Relaxed structures: Nb4Al3

In Nb4Al3, every Nb atom was replaced by Ti, Mo or Ta. Each began in the structure of Nb4Al3, and the atoms and the lattice relaxed within its symmetry.

Nb4Al3 (P6/mmm), relaxed in LDA (GPAW):
{"group": "P6/mmm", "cell": {"a": 5.11, "c": 4.968}, "sites": [["Al", "3g", 0, 0.5, 0.5], ["Nb", "2c", "1/3", "2/3", 0], ["Nb", "2e", 0, 0, 0.2349]]}

Nb4Al3 (P6/mmm), relaxed in r2SCAN+SOC (our DFT code):
{"group": "P6/mmm", "cell": {"a": 5.181, "c": 5.049}, "sites": [["Al", "3g", 0, 0.5, 0.5], ["Nb", "2c", "1/3", "2/3", 0], ["Nb", "2e", 0, 0, 0.2363]]}

Nb4Al3 (P6/mmm), relaxed in TM (VASP):
{"group": "P6/mmm", "cell": {"a": 5.149, "c": 5.049}, "sites": [["Al", "3g", 0, 0.5, 0.5], ["Nb", "2c", "1/3", "2/3", 0], ["Nb", "2e", 0, 0, 0.2372]]}

Nb4Al3 (P6/mmm), relaxed in HSEsol (our DFT code):
{"group": "P6/mmm", "cell": {"a": 5.152, "c": 4.958}, "sites": [["Al", "3g", 0, 0.5, 0.5], ["Nb", "2c", "1/3", "2/3", 0], ["Nb", "2e", 0, 0, 0.2363]]}

Ti4Al3 (P6/mmm), relaxed in LDA (GPAW):
{"group": "P6/mmm", "cell": {"a": 5.088, "c": 4.818}, "sites": [["Al", "3g", 0, 0.5, 0.5], ["Ti", "2c", "1/3", "2/3", 0], ["Ti", "2e", 0, 0, 0.2286]]}

Ti4Al3 (P6/mmm), relaxed in r2SCAN+SOC (our DFT code):
{"group": "P6/mmm", "cell": {"a": 5.148, "c": 4.931}, "sites": [["Al", "3g", 0, 0.5, 0.5], ["Ti", "2c", "1/3", "2/3", 0], ["Ti", "2e", 0, 0, 0.2298]]}

Ti4Al3 (P6/mmm), relaxed in TM (VASP):
{"group": "P6/mmm", "cell": {"a": 5.122, "c": 4.942}, "sites": [["Al", "3g", 0, 0.5, 0.5], ["Ti", "2c", "1/3", "2/3", 0], ["Ti", "2e", 0, 0, 0.2322]]}

Ti4Al3 (P6/mmm), relaxed in HSEsol (our DFT code):
{"group": "P6/mmm", "cell": {"a": 5.1, "c": 4.886}, "sites": [["Al", "3g", 0, 0.5, 0.5], ["Ti", "2c", "1/3", "2/3", 0], ["Ti", "2e", 0, 0, 0.2273]]}

Mo4Al3 (P6/mmm), relaxed in PBEsol (our DFT code):
{"group": "P6/mmm", "cell": {"a": 4.975, "c": 4.79}, "sites": [["Al", "3g", 0, 0.5, 0.5], ["Mo", "2c", "1/3", "2/3", 0], ["Mo", "2e", 0, 0, 0.2506]]}

Mo4Al3 (P6/mmm), relaxed in LDA (GPAW):
{"group": "P6/mmm", "cell": {"a": 4.942, "c": 4.751}, "sites": [["Al", "3g", 0, 0.5, 0.5], ["Mo", "2c", "1/3", "2/3", 0], ["Mo", "2e", 0, 0, 0.25]]}

Mo4Al3 (P6/mmm), relaxed in r2SCAN+SOC (our DFT code):
{"group": "P6/mmm", "cell": {"a": 4.999, "c": 4.805}, "sites": [["Al", "3g", 0, 0.5, 0.5], ["Mo", "2c", "1/3", "2/3", 0], ["Mo", "2e", 0, 0, 0.2522]]}

Mo4Al3 (P6/mmm), relaxed in TM (VASP):
{"group": "P6/mmm", "cell": {"a": 4.976, "c": 4.824}, "sites": [["Al", "3g", 0, 0.5, 0.5], ["Mo", "2c", "1/3", "2/3", 0], ["Mo", "2e", 0, 0, 0.2515]]}

Mo4Al3 (P6/mmm), relaxed in HSEsol (our DFT code):
{"group": "P6/mmm", "cell": {"a": 4.941, "c": 4.774}, "sites": [["Al", "3g", 0, 0.5, 0.5], ["Mo", "2c", "1/3", "2/3", 0], ["Mo", "2e", 0, 0, 0.2542]]}

Mo4Al3 (P6/mmm), relaxed in HSE06 (our DFT code):
{"group": "P6/mmm", "cell": {"a": 4.969, "c": 4.801}, "sites": [["Al", "3g", 0, 0.5, 0.5], ["Mo", "2c", "1/3", "2/3", 0], ["Mo", "2e", 0, 0, 0.2548]]}

Ta4Al3 (P6/mmm), relaxed in LDA (GPAW):
{"group": "P6/mmm", "cell": {"a": 5.055, "c": 5.054}, "sites": [["Al", "3g", 0, 0.5, 0.5], ["Ta", "2c", "1/3", "2/3", 0], ["Ta", "2e", 0, 0, 0.2397]]}

Ta4Al3 (P6/mmm), relaxed in r2SCAN+SOC (our DFT code):
{"group": "P6/mmm", "cell": {"a": 5.108, "c": 5.127}, "sites": [["Al", "3g", 0, 0.5, 0.5], ["Ta", "2c", "1/3", "2/3", 0], ["Ta", "2e", 0, 0, 0.2404]]}

Ta4Al3 (P6/mmm), relaxed in TM (VASP):
{"group": "P6/mmm", "cell": {"a": 5.088, "c": 5.125}, "sites": [["Al", "3g", 0, 0.5, 0.5], ["Ta", "2c", "1/3", "2/3", 0], ["Ta", "2e", 0, 0, 0.2407]]}

Mo4Al3 (P6/mmm), held on the lattice of Nb4Al3, relaxed in r2SCAN (our DFT code):
{"group": "P6/mmm", "cell": {"a": 5.181, "c": 5.047}, "sites": [["Al", "3g", 0, 0.5, 0.5], ["Mo", "2c", "1/3", "2/3", 0], ["Mo", "2e", 0, 0, 0.2571]]}

Mo4Al3 (P6/mmm), held on the lattice of Nb4Al3, relaxed in PBEsol (our DFT code):
{"group": "P6/mmm", "cell": {"a": 5.148, "c": 5.02}, "sites": [["Al", "3g", 0, 0.5, 0.5], ["Mo", "2c", "1/3", "2/3", 0], ["Mo", "2e", 0, 0, 0.2542]]}

Mo4Al3 (P6/mmm), held on the lattice of Nb4Al3, relaxed in LDA (GPAW):
{"group": "P6/mmm", "cell": {"a": 5.11, "c": 4.968}, "sites": [["Al", "3g", 0, 0.5, 0.5], ["Mo", "2c", "1/3", "2/3", 0], ["Mo", "2e", 0, 0, 0.2538]]}

Mo4Al3 (P6/mmm), held on the lattice of Nb4Al3, relaxed in r2SCAN+SOC (our DFT code):
{"group": "P6/mmm", "cell": {"a": 5.181, "c": 5.049}, "sites": [["Al", "3g", 0, 0.5, 0.5], ["Mo", "2c", "1/3", "2/3", 0], ["Mo", "2e", 0, 0, 0.2571]]}

Mo4Al3 (P6/mmm), held on the lattice of Nb4Al3, relaxed in TM (VASP):
{"group": "P6/mmm", "cell": {"a": 5.149, "c": 5.048}, "sites": [["Al", "3g", 0, 0.5, 0.5], ["Mo", "2c", "1/3", "2/3", 0], ["Mo", "2e", 0, 0, 0.2547]]}

Mo4Al3 (P6/mmm), held on the lattice of Nb4Al3, relaxed in HSEsol (our DFT code):
{"group": "P6/mmm", "cell": {"a": 5.152, "c": 4.958}, "sites": [["Al", "3g", 0, 0.5, 0.5], ["Mo", "2c", "1/3", "2/3", 0], ["Mo", "2e", 0, 0, 0.2609]]}

Mo4Al3 (P6/mmm), held on the lattice of Nb4Al3, relaxed in HSE06 (our DFT code):
{"group": "P6/mmm", "cell": {"a": 5.179, "c": 4.99}, "sites": [["Al", "3g", 0, 0.5, 0.5], ["Mo", "2c", "1/3", "2/3", 0], ["Mo", "2e", 0, 0, 0.2624]]}
